Relaxed structures: ThNiIn

In ThNiIn, one In atom in 9 was replaced by Mg or Al. All runs used one cell of 27 atoms, in which the atoms and the lattice relaxed.

ThNiIn (P31m), relaxed in r2SCAN:
{"group": "P31m", "cell": {"a": 7.328, "c": 4.148}, "sites": [["In", "3c", 0, 0.7576, 0], ["Ni", "1a", 0, 0, 0.5001], ["Ni", "2b", "1/3", "2/3", 0.0003], ["Th", "3c", 0, 0.4179, 0.4998]]}

ThNiIn (P31m), relaxed in PBEsol:
{"group": "P31m", "cell": {"a": 7.236, "c": 4.123}, "sites": [["In", "3c", 0, 0.2435, 0.0001], ["Ni", "1a", 0, 0, 0.5], ["Ni", "2b", "1/3", "2/3", 0.9997], ["Th", "3c", 0, 0.5824, 0.5001]]}

Mg substituting for In in ThNiIn (P31m), 1 in 9, relaxed in r2SCAN:
27
Lattice="3.6615 -6.3595 -4.1357 -7.3207 0 -4.1337 3.6615 6.3595 -4.1357" pbc="T T T"
Th 3.077 0 -10.384
Th -1.544 -2.651 -10.342
Ni -0.026 0 -10.345
Th -1.544 2.651 -10.342
In -2.781 -4.806 -8.259
In 0.891 -1.536 -8.291
In -1.785 0 -8.254
In 5.538 0 -8.293
In 0.891 1.536 -8.291
In -2.781 4.806 -8.259
Th 2.121 -3.694 -6.206
Th -1.531 -2.64 -6.198
Th -4.253 0 -6.159
Ni 0.018 0 -6.215
Th 3.047 0 -6.204
Th -1.531 2.64 -6.198
Th 2.121 3.694 -6.206
Ni 0.005 -4.237 -4.136
Ni -3.64 -2.109 -4.131
Ni 3.648 -2.119 -4.133
In 0.875 -1.525 -4.125
Mg -1.681 0 -4.13
In 0.875 1.525 -4.125
Ni -3.64 2.109 -4.131
Ni 3.648 2.119 -4.133
Ni 0.005 4.237 -4.136
Ni 0.009 0 -2.046

Mg substituting for In in ThNiIn (P31m), 1 in 9, relaxed in PBEsol:
27
Lattice="3.6101 -6.2677 -4.1212 -7.2187 0 -4.1199 3.6101 6.2677 -4.1212" pbc="T T T"
Th -1.521 -2.612 -10.304
Ni -0.025 0 -10.308
Th 3.028 0 -10.342
Th -1.521 2.612 -10.304
In 0.884 -1.522 -8.262
In 5.452 0 -8.26
In 0.884 1.522 -8.262
In -2.739 -4.732 -8.231
In -1.767 0 -8.227
In -2.739 4.732 -8.231
Th 2.094 -3.644 -6.183
Th -1.506 -2.601 -6.179
Ni 0.02 0 -6.195
Th 3.003 0 -6.182
Th -1.506 2.601 -6.179
Th 2.094 3.644 -6.183
Th -4.2 0 -6.144
Ni 0.004 -4.175 -4.122
Ni -3.593 -2.081 -4.119
Ni 3.598 -2.088 -4.117
In 0.867 -1.51 -4.112
Mg -1.676 0 -4.118
In 0.867 1.51 -4.112
Ni -3.593 2.081 -4.119
Ni 3.598 2.088 -4.117
Ni 0.004 4.175 -4.122
Ni 0.007 0 -2.041

Al substituting for In in ThNiIn (P31m), 1 in 9, relaxed in r2SCAN:
27
Lattice="3.639 -6.3337 -4.1423 -7.2774 0 -4.1417 3.639 6.3337 -4.1423" pbc="T T T"
Th -1.525 -2.65 -10.37
Ni 0.011 0 -10.362
Th 3.091 0 -10.397
Th -1.525 2.65 -10.37
In -2.748 -4.799 -8.293
Ni -3.634 -2.115 -8.287
Ni 3.64 -2.106 -8.277
In 0.879 -1.527 -8.283
In -1.766 0 -8.307
In 5.509 0 -8.265
In 0.879 1.527 -8.283
Ni -3.634 2.115 -8.287
Ni 3.64 2.106 -8.277
In -2.748 4.799 -8.293
Th 2.097 -3.712 -6.23
Th -1.538 -2.62 -6.184
Th -4.174 0 -6.175
Ni -0.122 0 -6.167
Th 3.029 0 -6.209
Th -1.538 2.62 -6.184
Th 2.097 3.712 -6.23
Ni -3.552 -2.028 -4.143
In 0.868 -1.521 -4.135
Al -1.698 0 -4.138
In 0.868 1.521 -4.135
Ni -3.552 2.028 -4.143
Ni -0.123 0 -2.111

Al substituting for In in ThNiIn (P31m), 1 in 9, relaxed in PBEsol:
27
Lattice="3.5925 -6.2546 -4.12 -7.1844 0 -4.1195 3.5925 6.2546 -4.12" pbc="T T T"
Th -1.503 -2.613 -10.313
Ni 0.014 0 -10.307
Th 3.046 0 -10.338
Th -1.503 2.613 -10.313
In -1.752 0 -8.262
In -2.707 -4.732 -8.249
Ni 3.593 -2.08 -8.233
In 0.871 -1.516 -8.237
In 5.432 0 -8.222
In 0.871 1.516 -8.237
Ni 3.593 2.08 -8.233
In -2.707 4.732 -8.249
Th 2.074 -3.667 -6.194
Th -1.516 -2.587 -6.153
Th 2.988 0 -6.176
Th -1.516 2.587 -6.153
Th 2.074 3.667 -6.194
Th -4.129 0 -6.145
Ni -0.119 0 -6.136
Ni 3.595 -2.088 -4.124
Ni -3.511 -2.008 -4.12
In 0.863 -1.51 -4.114
Al -1.691 0 -4.116
In 0.863 1.51 -4.114
Ni -3.511 2.008 -4.12
Ni 3.595 2.088 -4.124
Ni -0.114 0 -2.098
